Relaxed structures: MnPtSb

In MnPtSb, every Mn atom was replaced by Mg or Lu. Each began in the structure of MnPtSb, and the atoms and the lattice relaxed within its symmetry.

MgPtSb (F-43m), relaxed in PBE (VASP):
{"group": "F-43m", "cell": {"a": 6.349}, "sites": [["Mg", "4b", 0, 0, 0.5], ["Pt", "4d", 0.25, 0.25, 0.75], ["Sb", "4a", 0, 0, 0]]}

MgPtSb (F-43m), relaxed in LDA (GPAW):
{"group": "F-43m", "cell": {"a": 6.219}, "sites": [["Mg", "4b", 0, 0, 0.5], ["Pt", "4d", 0.25, 0.25, 0.75], ["Sb", "4a", 0, 0, 0]]}

LuPtSb (F-43m), relaxed in PBE (VASP):
{"group": "F-43m", "cell": {"a": 6.544}, "sites": [["Lu", "4b", 0, 0, 0.5], ["Pt", "4d", 0.25, 0.25, 0.75], ["Sb", "4a", 0, 0, 0]]}
